Relaxed structures: YRhPtSi2

One point defect at a time was put into YRhPtSi2: Rh vacancy; Si-on-Rh antisite; Rh interstitial. The perfect cell has 25 atoms. Its lattice was held, and the atoms relaxed.

YRhPtSi2 (I-4m2), relaxed in r2SCAN:
{"group": "I-4m2", "cell": {"a": 4.041, "c": 10.089}, "sites": [["Pt", "2d", 0, 0.5, 0.75], ["Rh", "2c", 0, 0.5, 0.25], ["Si", "4e", 0, 0, 0.3834], ["Y", "2a", 0, 0, 0]]}

YRhPtSi2 (I-4m2), relaxed in PBEsol:
{"group": "I-4m2", "cell": {"a": 4.006, "c": 10.089}, "sites": [["Pt", "2d", 0, 0.5, 0.75], ["Rh", "2c", 0, 0.5, 0.25], ["Si", "4e", 0, 0, 0.384], ["Y", "2a", 0, 0, 0]]}

A neutral Rh vacancy in YRhPtSi2 (I-4m2), 25-atom cell, relaxed in r2SCAN:
{"group": "I-4", "cell": {"a": 9.035, "c": 10.089}, "sites": [["Pt", "2c", 0, 0.5, 0.25], ["Pt", "8g", 0.0978, 0.1982, 0.7513], ["Rh", "8g", 0.1048, 0.2025, 0.2483], ["Si", "4e", 0, 0, 0.1188], ["Si", "8g", 0.0963, 0.6914, 0.6226], ["Si", "8g", 0.098, 0.7026, 0.3842], ["Y", "2b", 0, 0, 0.5], ["Y", "8g", 0.1009, 0.6982, 0.9991]]}

A neutral Rh vacancy in YRhPtSi2 (I-4m2), 25-atom cell, relaxed in PBEsol:
{"group": "I-4", "cell": {"a": 8.957, "c": 10.089}, "sites": [["Pt", "2c", 0, 0.5, 0.25], ["Pt", "8g", 0.0983, 0.1977, 0.7506], ["Rh", "8g", 0.105, 0.2022, 0.2489], ["Si", "4e", 0, 0, 0.118], ["Si", "8g", 0.0947, 0.6878, 0.6236], ["Si", "8g", 0.0976, 0.702, 0.3855], ["Y", "2b", 0, 0, 0.5], ["Y", "8g", 0.1017, 0.6998, 0.0002]]}

A neutral Si-on-Rh antisite in YRhPtSi2 (I-4m2), 25-atom cell, relaxed in r2SCAN:
{"group": "I-4", "cell": {"a": 9.035, "c": 10.089}, "sites": [["Pt", "2c", 0, 0.5, 0.25], ["Pt", "8g", 0.0964, 0.2027, 0.7513], ["Rh", "8g", 0.1018, 0.2023, 0.2466], ["Si", "2d", 0, 0.5, 0.75], ["Si", "4e", 0, 0, 0.1175], ["Si", "8g", 0.0988, 0.7028, 0.3812], ["Si", "8g", 0.1037, 0.7063, 0.6133], ["Y", "2b", 0, 0, 0.5], ["Y", "8g", 0.0981, 0.697, 0.0008]]}

A neutral Si-on-Rh antisite in YRhPtSi2 (I-4m2), 25-atom cell, relaxed in PBEsol:
{"group": "I-4", "cell": {"a": 8.957, "c": 10.089}, "sites": [["Pt", "2c", 0, 0.5, 0.25], ["Pt", "8g", 0.0963, 0.203, 0.7515], ["Rh", "8g", 0.1021, 0.2021, 0.2464], ["Si", "2d", 0, 0.5, 0.75], ["Si", "4e", 0, 0, 0.1167], ["Si", "8g", 0.0985, 0.7032, 0.3815], ["Si", "8g", 0.1039, 0.7068, 0.6122], ["Y", "2b", 0, 0, 0.5], ["Y", "8g", 0.0981, 0.6969, 0.0008]]}

A neutral Rh interstitial in YRhPtSi2 (I-4m2), 25-atom cell, relaxed in r2SCAN:
26
Lattice="2.0203 -6.061 -5.0443 -2.0203 6.061 -5.0443 6.061 2.0203 5.0443" pbc="T T T"
Rh 2.02 -0.001 -7.627
Pt 0 2.018 -7.535
Si 0.048 -0.014 -6.239
Y 1.991 -5.649 -5.077
Y 2.025 -2.028 -5.055
Y 2.02 2.02 -5.058
Si 4.041 -4.041 -3.864
Si 0.035 -0.022 -3.882
Si 3.997 -0.004 -3.854
Si 0.044 4.045 -3.854
Si 4.006 4.063 -3.882
Rh 4.041 -2.02 -2.583
Rh -0.005 2.021 -2.595
Rh 4.046 2.02 -2.595
Pt 2.017 0.002 -2.502
Pt 2.023 4.038 -2.502
Pt 6.061 0 -2.394
Si 2.067 -2.017 -1.226
Si 6.013 -2.006 -1.195
Si 2.02 2.02 -1.228
Si 1.973 6.058 -1.226
Y 4.036 0.008 -0.011
Y 4.07 3.629 -0.033
Rh 4.041 6.061 -0.005
Rh 6.061 0 2.381
Pt 4.041 2.023 2.554

A neutral Rh interstitial in YRhPtSi2 (I-4m2), 25-atom cell, relaxed in PBEsol:
26
Lattice="2.0028 -6.0085 -5.0446 -2.0028 6.0085 -5.0446 6.0085 2.0028 5.0446" pbc="T T T"
Rh 2 0 -7.63
Pt -0.004 2.002 -7.54
Si 0.05 -0.016 -6.235
Y 1.971 -5.592 -5.075
Y 2.005 -2.012 -5.056
Y 2.003 2.003 -5.058
Si 4.006 -4.006 -3.871
Si 0.037 -0.025 -3.888
Si 3.952 -0.003 -3.861
Si 0.053 4.009 -3.861
Si 3.968 4.03 -3.888
Rh 4.009 -2.003 -2.586
Rh -0.007 2.004 -2.59
Rh 4.013 2.002 -2.59
Pt 1.997 0.001 -2.499
Pt 2.008 4.004 -2.499
Pt 6.008 0 -2.41
Si 2.062 -2.002 -1.218
Si 5.959 -1.987 -1.19
Si 2.003 2.003 -1.221
Si 1.943 6.008 -1.218
Y 4.003 0.01 -0.012
Y 4.038 3.589 -0.031
Rh 4.006 6.008 -0.008
Rh 6.008 0 2.395
Pt 4.009 2.004 2.549
